Relaxed structures: Na3Cu2SbO6

In Na3Cu2SbO6, one Cu atom in 6 was replaced by Ga, Ag or Bi. All runs used one cell of 36 atoms, in which the atoms and the lattice relaxed.

Na3Cu2SbO6 (C2/m), spin-polarized, not the ground state, relaxed in r2SCAN:
{"group": "C2/m", "cell": {"a": 5.74, "b": 8.834, "c": 5.835, "beta": 114.1}, "sites": [["Cu", "4h", 0, 0.1664, 0.5], ["Na", "2a", 0, 0, 0], ["Na", "4g", 0, 0.3272, 0], ["O", "4i", 0.2455, 0, 0.6727], ["O", "8j", 0.1997, 0.3358, 0.7238], ["Sb", "2d", 0, 0.5, 0.5]]}

Na3Cu2SbO6 (C2/m), spin-polarized, not the ground state, relaxed in PBEsol:
{"group": "C2/m", "cell": {"a": 5.778, "b": 8.832, "c": 5.869, "beta": 114.45}, "sites": [["Cu", "4h", 0, 0.1665, 0.5], ["Na", "2a", 0, 0, 0], ["Na", "4g", 0, 0.3274, 0], ["O", "4i", 0.2435, 0, 0.6702], ["O", "8j", 0.1977, 0.3346, 0.7253], ["Sb", "2d", 0, 0.5, 0.5]]}

Ga substituting for Cu in Na3Cu2SbO6 (C2/m), 1 in 6, spin-polarized, not the ground state, relaxed in r2SCAN:
36
Lattice="0.4922 -4.4744 5.3497 0.4922 4.4744 5.3497 -8.4291 4.4744 -0.1255" pbc="T T T"
O -7.369 2.958 1.39
O -4.893 1.428 1.543
O -2.216 0.069 1.649
Sb -3.992 0.002 2.64
Cu -1.176 1.507 2.633
Sb -6.778 4.473 2.57
Cu -3.981 3.011 2.67
O -0.195 -0.006 3.589
O -2.911 4.543 3.617
O -3.372 1.468 3.811
O -6.187 2.958 3.75
O -0.515 3.028 3.815
O -6.155 5.895 3.784
Na -7.931 2.921 5.238
Na -7.916 8.901 5.235
Na -2.317 -2.884 5.308
Na -2.317 0.035 5.308
Na -5.104 1.543 5.319
Na 0.469 1.543 5.297
Na -2.317 2.94 5.308
Na -5.148 4.426 5.255
Na -5.133 7.396 5.252
O -6.909 1.421 6.706
O -1.294 -1.429 6.782
O -1.263 1.468 6.805
O -4.12 3.028 6.8
O -7.192 4.488 6.901
O -4.44 -0.006 7.027
Cu -6.286 2.944 7.92
Cu -0.654 3.011 7.945
Ga -6.286 5.942 7.92
Sb -0.643 0.002 7.976
Cu -3.459 1.507 7.982
O -5.38 4.488 8.938
O 0.258 1.428 9.072
O -2.849 3.045 9.184

Ga substituting for Cu in Na3Cu2SbO6 (C2/m), 1 in 6, spin-polarized, not the ground state, relaxed in PBEsol:
36
Lattice="0.4776 -4.4715 5.3656 0.4776 4.4715 5.3656 -8.4774 4.4715 -0.0985" pbc="T T T"
O -7.405 2.952 1.406
O -4.916 1.443 1.568
O -2.224 0.062 1.679
Cu -1.188 1.509 2.642
Sb -6.826 4.471 2.601
Sb -4.02 0 2.665
Cu -4.019 3.002 2.697
O -0.216 -0.008 3.579
O -2.949 4.534 3.621
O -3.414 1.478 3.843
O -6.246 2.952 3.796
O -0.543 3.019 3.835
O -6.218 5.905 3.822
Na -2.348 -2.891 5.333
Na -2.348 0.034 5.333
Na 0.451 1.539 5.308
Na -7.995 2.924 5.283
Na -2.348 2.94 5.333
Na -5.196 4.427 5.29
Na -5.179 7.395 5.284
Na -7.978 8.898 5.277
Na -5.147 1.539 5.358
O -6.956 1.433 6.746
O -1.314 -1.441 6.798
O -1.282 1.478 6.823
O -4.153 3.019 6.831
O -7.253 4.478 6.956
O -4.48 -0.008 7.086
Sb -0.677 0 8.001
Cu -3.508 1.509 8.023
Cu -6.348 2.945 7.966
Cu -0.678 3.002 7.969
Ga -6.348 5.94 7.966
O -5.443 4.478 8.977
O 0.22 1.443 9.098
O -2.905 3.031 9.234

Ag substituting for Cu in Na3Cu2SbO6 (C2/m), 1 in 6, spin-polarized, not the ground state, relaxed in r2SCAN:
36
Lattice="0.4508 -4.4645 5.3322 0.4508 4.4645 5.3322 -8.6982 4.4645 -0.0369" pbc="T T T"
Na -0.143 0.033 0.071
O -4.675 1.449 1.442
O -7.654 3.14 1.374
O -2.204 -0.015 1.74
Ag -7.023 1.492 2.635
Cu -4.109 2.964 2.63
Sb -7.023 4.518 2.635
Cu -1.238 1.48 2.677
O -0.216 0.009 3.572
O -3.144 4.449 3.568
O -3.516 1.442 3.839
O -6.419 5.965 3.829
O -0.655 2.994 3.875
O -6.392 3.14 3.897
Na -5.205 4.498 5.236
Na -2.449 -2.924 5.32
Na 0.435 -1.534 5.321
Na -2.449 -0.011 5.32
Na -5.354 1.553 5.304
Na -2.449 2.885 5.32
Na -8.242 6.018 5.299
Na -5.333 7.395 5.318
O -1.428 -1.488 6.816
O -1.381 1.442 6.801
O -7.177 1.501 6.774
O -4.242 2.994 6.764
O -7.668 4.356 7.023
O -4.681 0.009 7.068
Sb -0.806 -0.026 7.999
Cu -3.659 1.48 7.963
Cu -6.572 2.967 7.968
Cu -0.789 2.964 8.01
Sb -3.641 4.439 7.973
O -5.477 4.356 8.912
O -0.222 1.449 9.197
O -3.019 2.977 9.156

Ag substituting for Cu in Na3Cu2SbO6 (C2/m), 1 in 6, spin-polarized, not the ground state, relaxed in PBEsol:
36
Lattice="0.4398 -4.4644 5.3471 0.4398 4.4644 5.3471 -8.7433 4.4644 -0.0152" pbc="T T T"
Na -0.151 0.033 0.08
O -7.677 3.137 1.387
O -4.696 1.457 1.453
O -2.215 -0.016 1.765
Cu -4.134 2.962 2.645
Ag -7.066 1.498 2.661
Cu -1.256 1.48 2.691
Sb -7.066 4.518 2.661
O -0.234 0.008 3.571
O -3.174 4.448 3.572
O -3.563 1.452 3.865
O -0.683 2.982 3.897
O -6.455 3.137 3.935
O -6.476 5.978 3.86
Na -2.475 -2.926 5.342
Na 0.424 -1.529 5.337
Na -2.475 -0.011 5.342
Na -5.398 1.553 5.333
Na -2.475 2.883 5.342
Na -5.238 4.497 5.257
Na -8.294 6.017 5.336
Na -5.373 7.4 5.347
O -1.438 -1.5 6.835
O -7.216 1.513 6.809
O -1.386 1.452 6.819
O -4.266 2.982 6.787
O -4.715 0.008 7.113
O -7.713 4.354 7.077
Sb -0.824 -0.027 8.024
Cu -3.693 1.48 7.993
Cu -6.626 2.964 8.008
Cu -0.815 2.962 8.039
Sb -3.685 4.437 8.007
O -5.54 4.354 8.939
O -0.253 1.457 9.231
O -3.072 2.965 9.196

Bi substituting for Cu in Na3Cu2SbO6 (C2/m), 1 in 6, spin-polarized, not the ground state, relaxed in r2SCAN:
36
Lattice="0.4667 -4.5805 5.3522 0.4667 4.5805 5.3522 -8.7031 4.5805 -0.0624" pbc="T T T"
Na -0.283 0.007 0.203
O -7.583 3.312 1.303
O -4.841 1.415 1.476
O -2.245 0.034 1.688
Bi -7.019 1.529 2.624
Cu -4.083 3.039 2.626
Sb -7.019 4.707 2.624
Cu -1.267 1.535 2.68
O -0.204 0.042 3.534
O -3.091 4.615 3.623
O -3.526 1.429 3.835
O -6.414 6.142 3.834
O -0.674 3.081 3.881
O -6.456 3.312 3.945
Na -5.052 4.588 5.108
Na -2.434 -2.983 5.331
Na -2.434 -0.003 5.331
Na 0.418 1.604 5.272
Na -2.434 2.915 5.331
Na 0.402 -1.554 5.375
Na -5.287 1.604 5.391
O -1.343 1.429 6.828
O -7.158 1.562 6.766
O -4.195 3.081 6.782
O -1.501 -1.52 6.854
O -7.716 4.387 7.003
O -4.664 0.042 7.129
Sb -0.826 -0.063 8.024
Cu -3.602 1.535 7.982
Cu -6.553 3.019 7.976
Cu -0.786 3.039 8.036
Sb -3.576 4.517 7.99
O -5.389 4.387 8.949
O -0.028 1.415 9.187
O -2.901 3.06 9.161
Na -4.804 3.027 10.64

Bi substituting for Cu in Na3Cu2SbO6 (C2/m), 1 in 6, spin-polarized, not the ground state, relaxed in PBEsol:
36
Lattice="0.4591 -4.5739 5.372 0.4591 4.5739 5.372 -8.7323 4.5739 -0.0477" pbc="T T T"
Na -0.276 0.007 0.204
O -7.593 3.301 1.307
O -4.863 1.427 1.495
O -2.245 0.03 1.71
Bi -7.047 1.526 2.646
Cu -4.107 3.03 2.647
Sb -7.047 4.698 2.646
Cu -1.277 1.534 2.689
O -0.227 0.029 3.527
O -3.118 4.604 3.63
O -3.56 1.45 3.853
O -0.695 3.067 3.899
O -6.456 6.14 3.866
O -6.501 3.301 3.986
Na -5.087 4.581 5.136
Na 0.411 1.6 5.284
Na -2.452 -2.982 5.356
Na 0.393 -1.553 5.399
Na -2.452 0.006 5.356
Na -5.314 1.6 5.428
Na -2.452 2.917 5.356
O -7.18 1.566 6.799
O -4.209 3.067 6.814
O -1.519 -1.525 6.878
O -1.344 1.45 6.859
O -7.752 4.379 7.042
O -4.676 0.029 7.185
Cu -3.626 1.534 8.023
Cu -6.588 3.018 8.018
Sb -3.603 4.51 8.031
Sb -0.841 -0.064 8.053
Cu -0.796 3.03 8.065
O -5.425 4.379 8.994
O -0.04 1.427 9.218
O -2.925 3.049 9.206
Na -4.837 3.021 10.685
